Relaxed structures: BaSr3Ti4O12

In BaSr3Ti4O12, one Sr atom in 6 (site 1 of 2) was replaced by K or Ca. All runs used one cell of 40 atoms, in which the atoms and the lattice relaxed.

BaSr3Ti4O12 (P4/mmm), relaxed in r2SCAN:
{"group": "P4/mmm", "cell": {"a": 3.929, "c": 15.716}, "sites": [["Ba", "1a", 0, 0, 0], ["O", "1c", 0.5, 0.5, 0], ["O", "1d", 0.5, 0.5, 0.5], ["O", "2h", 0.5, 0.5, 0.2522], ["O", "4i", 0, 0.5, 0.1304], ["O", "4i", 0, 0.5, 0.3762], ["Sr", "1b", 0, 0, 0.5], ["Sr", "2g", 0, 0, 0.2524], ["Ti", "2h", 0.5, 0.5, 0.1288], ["Ti", "2h", 0.5, 0.5, 0.3762]]}

BaSr3Ti4O12 (P4/mmm), relaxed in PBEsol:
{"group": "P4/mmm", "cell": {"a": 3.911, "c": 15.643}, "sites": [["Ba", "1a", 0, 0, 0], ["O", "1c", 0.5, 0.5, 0], ["O", "1d", 0.5, 0.5, 0.5], ["O", "2h", 0.5, 0.5, 0.252], ["O", "4i", 0, 0.5, 0.1299], ["O", "4i", 0, 0.5, 0.3761], ["Sr", "1b", 0, 0, 0.5], ["Sr", "2g", 0, 0, 0.2522], ["Ti", "2h", 0.5, 0.5, 0.1284], ["Ti", "2h", 0.5, 0.5, 0.376]]}

BaSr3Ti4O12 (P4/mmm), relaxed in r2SCAN+rVV10:
{"group": "P4/mmm", "cell": {"a": 3.919, "c": 15.674}, "sites": [["Ba", "1a", 0, 0, 0], ["O", "1c", 0.5, 0.5, 0], ["O", "1d", 0.5, 0.5, 0.5], ["O", "2h", 0.5, 0.5, 0.2522], ["O", "4i", 0, 0.5, 0.1304], ["O", "4i", 0, 0.5, 0.3762], ["Sr", "1b", 0, 0, 0.5], ["Sr", "2g", 0, 0, 0.2524], ["Ti", "2h", 0.5, 0.5, 0.1287], ["Ti", "2h", 0.5, 0.5, 0.3761]]}

BaSr3Ti4O12 (P4/mmm), relaxed in HSE06:
{"group": "P4/mmm", "cell": {"a": 3.915, "c": 15.665}, "sites": [["Ba", "1a", 0, 0, 0], ["O", "1c", 0.5, 0.5, 0], ["O", "1d", 0.5, 0.5, 0.5], ["O", "2h", 0.5, 0.5, 0.2521], ["O", "4i", 0, 0.5, 0.1302], ["O", "4i", 0, 0.5, 0.3762], ["Sr", "1b", 0, 0, 0.5], ["Sr", "2g", 0, 0, 0.2523], ["Ti", "2h", 0.5, 0.5, 0.1287], ["Ti", "2h", 0.5, 0.5, 0.3761]]}

BaSr3Ti4O12 (P4/mmm), relaxed in r2SCAN50+SOC:
{"group": "P4/mmm", "cell": {"a": 3.879, "c": 15.53}, "sites": [["Ba", "1a", 0, 0, 0], ["O", "1c", 0.5, 0.5, 0], ["O", "1d", 0.5, 0.5, 0.5], ["O", "2h", 0.5, 0.5, 0.2522], ["O", "4i", 0, 0.5, 0.1305], ["O", "4i", 0, 0.5, 0.3762], ["Sr", "1b", 0, 0, 0.5], ["Sr", "2g", 0, 0, 0.2524], ["Ti", "2h", 0.5, 0.5, 0.1289], ["Ti", "2h", 0.5, 0.5, 0.3762]]}

K substituting for Sr (site 1 of 2) in BaSr3Ti4O12 (P4/mmm), 1 in 6, relaxed in r2SCAN:
{"group": "I4/mmm", "cell": {"a": 5.559, "c": 31.479}, "sites": [["Ba", "4e", 0, 0, 0.2499], ["K", "2a", 0, 0, 0], ["O", "4c", 0, 0.5, 0], ["O", "4d", 0, 0.5, 0.25], ["O", "8g", 0, 0.5, 0.1244], ["O", "16m", 0.2464, 0.2464, 0.4365], ["O", "16m", 0.2499, 0.2499, 0.185], ["Sr", "2b", 0, 0, 0.5], ["Sr", "4e", 0, 0, 0.1227], ["Sr", "4e", 0, 0, 0.3766], ["Ti", "8g", 0, 0.5, 0.0611], ["Ti", "8g", 0, 0.5, 0.1852]]}

K substituting for Sr (site 1 of 2) in BaSr3Ti4O12 (P4/mmm), 1 in 6, relaxed in PBEsol:
{"group": "I4/mmm", "cell": {"a": 5.533, "c": 31.336}, "sites": [["Ba", "4e", 0, 0, 0.2499], ["K", "2a", 0, 0, 0], ["O", "4c", 0, 0.5, 0], ["O", "4d", 0, 0.5, 0.25], ["O", "8g", 0, 0.5, 0.1245], ["O", "16m", 0.2464, 0.2464, 0.4363], ["O", "16m", 0.2499, 0.2499, 0.1853], ["Sr", "2b", 0, 0, 0.5], ["Sr", "4e", 0, 0, 0.1227], ["Sr", "4e", 0, 0, 0.3766], ["Ti", "8g", 0, 0.5, 0.0612], ["Ti", "8g", 0, 0.5, 0.1854]]}

K substituting for Sr (site 1 of 2) in BaSr3Ti4O12 (P4/mmm), 1 in 6, relaxed in r2SCAN+rVV10:
{"group": "I4/mmm", "cell": {"a": 5.544, "c": 31.393}, "sites": [["Ba", "4e", 0, 0, 0.2499], ["K", "2a", 0, 0, 0], ["O", "4c", 0, 0.5, 0], ["O", "4d", 0, 0.5, 0.25], ["O", "8g", 0, 0.5, 0.1244], ["O", "16m", 0.2465, 0.2465, 0.4365], ["O", "16m", 0.2499, 0.2499, 0.185], ["Sr", "2b", 0, 0, 0.5], ["Sr", "4e", 0, 0, 0.1227], ["Sr", "4e", 0, 0, 0.3765], ["Ti", "8g", 0, 0.5, 0.0612], ["Ti", "8g", 0, 0.5, 0.1853]]}

K substituting for Sr (site 1 of 2) in BaSr3Ti4O12 (P4/mmm), 1 in 6, relaxed in HSE06:
{"group": "I4/mmm", "cell": {"a": 5.537, "c": 31.397}, "sites": [["Ba", "4e", 0, 0, 0.2499], ["K", "2a", 0, 0, 0], ["O", "4c", 0, 0.5, 0], ["O", "4d", 0, 0.5, 0.25], ["O", "8g", 0, 0.5, 0.1244], ["O", "16m", 0.2464, 0.2464, 0.4366], ["O", "16m", 0.2499, 0.2499, 0.1851], ["Sr", "2b", 0, 0, 0.5], ["Sr", "4e", 0, 0, 0.1232], ["Sr", "4e", 0, 0, 0.3762], ["Ti", "8g", 0, 0.5, 0.0612], ["Ti", "8g", 0, 0.5, 0.1853]]}

Ca substituting for Sr (site 1 of 2) in BaSr3Ti4O12 (P4/mmm), 1 in 6, relaxed in r2SCAN:
{"group": "I4/mmm", "cell": {"a": 5.548, "c": 31.379}, "sites": [["Ba", "4e", 0, 0, 0.25], ["Ca", "2a", 0, 0, 0], ["O", "4c", 0, 0.5, 0], ["O", "4d", 0, 0.5, 0.25], ["O", "8g", 0, 0.5, 0.1235], ["O", "16m", 0.2487, 0.2487, 0.061], ["O", "16m", 0.2499, 0.2499, 0.3154], ["Sr", "2b", 0, 0, 0.5], ["Sr", "4e", 0, 0, 0.1232], ["Sr", "4e", 0, 0, 0.3764], ["Ti", "8g", 0, 0.5, 0.0613], ["Ti", "8g", 0, 0.5, 0.1854]]}

Ca substituting for Sr (site 1 of 2) in BaSr3Ti4O12 (P4/mmm), 1 in 6, relaxed in PBEsol:
{"group": "I4/mmm", "cell": {"a": 5.523, "c": 31.237}, "sites": [["Ba", "4e", 0, 0, 0.25], ["Ca", "2a", 0, 0, 0], ["O", "4c", 0, 0.5, 0], ["O", "4d", 0, 0.5, 0.25], ["O", "8g", 0, 0.5, 0.1237], ["O", "16m", 0.2488, 0.2488, 0.0612], ["O", "16m", 0.2499, 0.2499, 0.3152], ["Sr", "2b", 0, 0, 0.5], ["Sr", "4e", 0, 0, 0.1233], ["Sr", "4e", 0, 0, 0.3762], ["Ti", "8g", 0, 0.5, 0.0614], ["Ti", "8g", 0, 0.5, 0.1856]]}

Ca substituting for Sr (site 1 of 2) in BaSr3Ti4O12 (P4/mmm), 1 in 6, relaxed in r2SCAN+rVV10:
{"group": "I4/mmm", "cell": {"a": 5.533, "c": 31.296}, "sites": [["Ba", "4e", 0, 0, 0.25], ["Ca", "2a", 0, 0, 0], ["O", "4c", 0, 0.5, 0], ["O", "4d", 0, 0.5, 0.25], ["O", "8g", 0, 0.5, 0.1236], ["O", "16m", 0.2487, 0.2487, 0.0611], ["O", "16m", 0.2499, 0.2499, 0.3154], ["Sr", "2b", 0, 0, 0.5], ["Sr", "4e", 0, 0, 0.1232], ["Sr", "4e", 0, 0, 0.3764], ["Ti", "8g", 0, 0.5, 0.0614], ["Ti", "8g", 0, 0.5, 0.1855]]}

Ca substituting for Sr (site 1 of 2) in BaSr3Ti4O12 (P4/mmm), 1 in 6, relaxed in HSE06:
{"group": "I4/mmm", "cell": {"a": 5.528, "c": 31.279}, "sites": [["Ba", "4e", 0, 0, 0.25], ["Ca", "2a", 0, 0, 0], ["O", "4c", 0, 0.5, 0], ["O", "4d", 0, 0.5, 0.25], ["O", "8g", 0, 0.5, 0.1236], ["O", "16m", 0.2488, 0.2488, 0.0611], ["O", "16m", 0.2499, 0.2499, 0.3153], ["Sr", "2b", 0, 0, 0.5], ["Sr", "4e", 0, 0, 0.1233], ["Sr", "4e", 0, 0, 0.3763], ["Ti", "8g", 0, 0.5, 0.0614], ["Ti", "8g", 0, 0.5, 0.1855]]}

Ca substituting for Sr (site 1 of 2) in BaSr3Ti4O12 (P4/mmm), 1 in 6, relaxed in r2SCAN50+SOC:
{"group": "I4/mmm", "cell": {"a": 5.477, "c": 31.009}, "sites": [["Ba", "4e", 0, 0, 0.25], ["Ca", "2a", 0, 0, 0], ["O", "4c", 0, 0.5, 0], ["O", "4d", 0, 0.5, 0.25], ["O", "8g", 0, 0.5, 0.1236], ["O", "16m", 0.2488, 0.2488, 0.0611], ["O", "16m", 0.2499, 0.2499, 0.3154], ["Sr", "2b", 0, 0, 0.5], ["Sr", "4e", 0, 0, 0.1232], ["Sr", "4e", 0, 0, 0.3764], ["Ti", "8g", 0, 0.5, 0.0614], ["Ti", "8g", 0, 0.5, 0.1854]]}
